Relaxed structures: ScGa2Al3N6

One point defect at a time was put into ScGa2Al3N6: N vacancy (site 2 of 2); Ga vacancy; Sc-on-Ga antisite. The perfect cell has 36 atoms. Its lattice was held, and the atoms relaxed.

A neutral N vacancy (site 2 of 2) in ScGa2Al3N6 (C2/m), 36-atom cell, relaxed in PBE:
35
Lattice="1.4836 -4.3067 4.9001 2.9879 -3.4382 -4.9001 5.9411 3.4301 4.8844" pbc="T T T"
Ga 4.46 -4.442 -2.305
N 2.943 -3.448 -1.157
N 5.933 -3.419 -1.155
N 1.466 -0.89 -1.157
N 7.452 -0.905 -1.175
N 4.517 -0.835 -1.171
Al 1.496 -2.579 0
Al 4.467 -2.601 -0.001
Al 7.442 -2.565 -0.008
N 4.483 -4.293 1.07
N 2.966 -1.73 1.092
N 5.997 -1.741 1.135
Sc 4.46 -6.031 2.416
Ga 5.94 -3.446 2.439
Sc 4.459 -0.868 2.416
Ga 7.43 -0.885 2.442
Ga 2.967 1.704 2.439
Ga 5.93 1.714 2.442
Ga 2.848 -3.386 2.595
N 4.47 -2.622 3.745
N 7.407 -2.563 3.725
N 5.986 0.014 3.726
Al 4.446 -4.301 4.899
Al 7.452 -4.303 4.864
Al 5.964 -1.743 4.892
Al 8.84 -1.634 4.944
Al 5.986 3.31 4.944
Al 3.057 -1.677 4.964
N 8.93 -3.449 5.914
N 2.989 -3.442 5.97
N 5.955 -3.406 6.035
N 4.453 -0.871 6.039
N 7.424 -0.897 6.007
N 5.916 1.715 6.007
Sc 5.973 0.007 7.361

A neutral Ga vacancy in ScGa2Al3N6 (C2/m), 36-atom cell, relaxed in PBE:
35
Lattice="1.4836 -4.3067 4.9001 2.9879 -3.4382 -4.9001 5.9411 3.4301 4.8844" pbc="T T T"
N 2.981 -3.481 -1.153
N 5.921 -3.416 -1.182
N 4.509 -0.835 -1.155
N 4.433 -5.968 -1.053
N 1.457 -0.918 -1.086
N 7.449 -0.902 -1.149
Al 4.444 -2.631 0.014
Al 7.437 -2.577 -0.01
Al 2.968 -5.097 0.064
Al 1.521 -2.62 0.052
N 2.947 -1.662 1.048
N 4.533 -4.305 1.081
N 5.981 -1.749 1.128
Sc 4.432 -5.968 2.447
Ga 5.857 -3.447 2.429
Ga 1.546 -0.969 2.447
Sc 4.43 -0.927 2.425
Ga 7.442 -0.869 2.455
N 7.392 -2.588 3.717
N 5.971 0.023 3.748
N 4.529 -2.58 3.808
Al 4.41 -4.265 4.831
Al 2.987 -1.773 4.843
Al 1.536 -4.31 4.881
Al 7.424 -4.292 4.89
Al 5.959 -1.753 4.89
N 3.003 -3.468 6.047
N 8.877 -3.476 6.034
N 4.415 -0.875 6.031
N 7.39 -0.928 5.971
N 5.965 -3.412 6.062
N 5.934 1.754 6.061
Ga 4.452 -2.595 7.324
Ga 7.477 -2.512 7.35
Sc 6.008 -0.017 7.354

A neutral Sc-on-Ga antisite in ScGa2Al3N6 (C2/m), 36-atom cell, relaxed in PBE:
36
Lattice="1.4836 -4.3067 4.9001 2.9879 -3.4382 -4.9001 5.9411 3.4301 4.8844" pbc="T T T"
Sc 3.004 -1.759 -2.453
N 2.986 -3.493 -1.151
N 5.921 -3.417 -1.161
N 7.439 -0.907 -1.164
N 4.465 -6.002 -1.119
N 1.465 -0.88 -1.141
N 4.508 -0.845 -1.138
Al 5.949 -5.154 0.006
Al 4.49 -2.6 -0.006
Al 7.428 -2.561 -0.01
Al 5.953 -0.007 -0.01
N 4.497 -4.293 1.135
N 2.961 -1.707 1.113
N 5.99 -1.744 1.143
Sc 8.883 -3.455 2.428
Sc 2.974 -3.443 2.447
Ga 5.945 -3.449 2.448
Ga 1.489 -0.871 2.447
Ga 7.436 -0.869 2.436
Ga 2.971 1.716 2.443
Sc 4.487 -0.83 2.451
N 7.391 -2.575 3.729
N 4.486 -2.596 3.769
N 5.984 0.026 3.752
Al 4.459 -4.299 4.908
Al 5.959 -1.753 4.89
Al 8.913 -1.728 4.871
Al 7.425 0.861 4.873
Al 5.942 3.402 4.885
N 3.011 -3.479 6.046
N 8.886 -3.48 6.017
N 4.405 -0.886 6.027
N 7.425 -0.899 6.01
N 5.935 1.754 6.04
N 5.955 -3.405 6.05
Ga 7.434 -2.589 7.331
